Relaxed structures: Hf2Ti3O10

Hydrostatic pressure was applied to Hf2Ti3O10. The atoms and the lattice relaxed at each pressure.

Hf2Ti3O10 (R-3m), unstable to distortion according to a learned potential, relaxed in r2SCAN+rVV10 (VASP):
{"group": "R-3m", "cell": {"a": 3.482, "c": 41.78}, "sites": [["Hf", "6c", 0, 0, 0.2025], ["O", "6c", 0, 0, 0.0481], ["O", "6c", 0, 0, 0.1491], ["O", "6c", 0, 0, 0.2545], ["O", "6c", 0, 0, 0.3486], ["O", "6c", 0, 0, 0.4462], ["Ti", "3a", 0, 0, 0], ["Ti", "6c", 0, 0, 0.3966]]}

Hf2Ti3O10 (R-3m), at 5 GPa, relaxed in PBE (Quantum ESPRESSO):
{"group": "R-3m", "cell": {"a": 3.495, "c": 41.726}, "sites": [["Hf", "6c", 0, 0, 0.2028], ["O", "6c", 0, 0, 0.0479], ["O", "6c", 0, 0, 0.149], ["O", "6c", 0, 0, 0.2551], ["O", "6c", 0, 0, 0.3485], ["O", "6c", 0, 0, 0.4458], ["Ti", "3a", 0, 0, 0], ["Ti", "6c", 0, 0, 0.3962]]}

Hf2Ti3O10 (R-3m), at 5 GPa, relaxed in r2SCAN+rVV10 (VASP):
{"group": "R-3m", "cell": {"a": 3.462, "c": 41.54}, "sites": [["Hf", "6c", 0, 0, 0.2025], ["O", "6c", 0, 0, 0.0481], ["O", "6c", 0, 0, 0.1491], ["O", "6c", 0, 0, 0.2546], ["O", "6c", 0, 0, 0.3486], ["O", "6c", 0, 0, 0.4462], ["Ti", "3a", 0, 0, 0], ["Ti", "6c", 0, 0, 0.3966]]}

Hf2Ti3O10 (R-3m), at 10 GPa, relaxed in PBE (Quantum ESPRESSO):
{"group": "R-3m", "cell": {"a": 3.475, "c": 41.467}, "sites": [["Hf", "6c", 0, 0, 0.2027], ["O", "6c", 0, 0, 0.048], ["O", "6c", 0, 0, 0.149], ["O", "6c", 0, 0, 0.2551], ["O", "6c", 0, 0, 0.3484], ["O", "6c", 0, 0, 0.4458], ["Ti", "3a", 0, 0, 0], ["Ti", "6c", 0, 0, 0.3962]]}

Hf2Ti3O10 (R-3m), at 10 GPa, relaxed in r2SCAN+rVV10 (VASP):
{"group": "R-3m", "cell": {"a": 3.444, "c": 41.308}, "sites": [["Hf", "6c", 0, 0, 0.2025], ["O", "6c", 0, 0, 0.0482], ["O", "6c", 0, 0, 0.1492], ["O", "6c", 0, 0, 0.2546], ["O", "6c", 0, 0, 0.3485], ["O", "6c", 0, 0, 0.4461], ["Ti", "3a", 0, 0, 0], ["Ti", "6c", 0, 0, 0.3966]]}

Hf2Ti3O10 (R-3m), at 15 GPa, relaxed in PBE (Quantum ESPRESSO):
{"group": "R-3m", "cell": {"a": 3.455, "c": 41.224}, "sites": [["Hf", "6c", 0, 0, 0.2027], ["O", "6c", 0, 0, 0.048], ["O", "6c", 0, 0, 0.1491], ["O", "6c", 0, 0, 0.2552], ["O", "6c", 0, 0, 0.3483], ["O", "6c", 0, 0, 0.4458], ["Ti", "3a", 0, 0, 0], ["Ti", "6c", 0, 0, 0.3963]]}

Hf2Ti3O10 (R-3m), at 15 GPa, relaxed in r2SCAN+rVV10 (VASP):
{"group": "R-3m", "cell": {"a": 3.427, "c": 41.092}, "sites": [["Hf", "6c", 0, 0, 0.2025], ["O", "6c", 0, 0, 0.0482], ["O", "6c", 0, 0, 0.1492], ["O", "6c", 0, 0, 0.2547], ["O", "6c", 0, 0, 0.3485], ["O", "6c", 0, 0, 0.4461], ["Ti", "3a", 0, 0, 0], ["Ti", "6c", 0, 0, 0.3966]]}
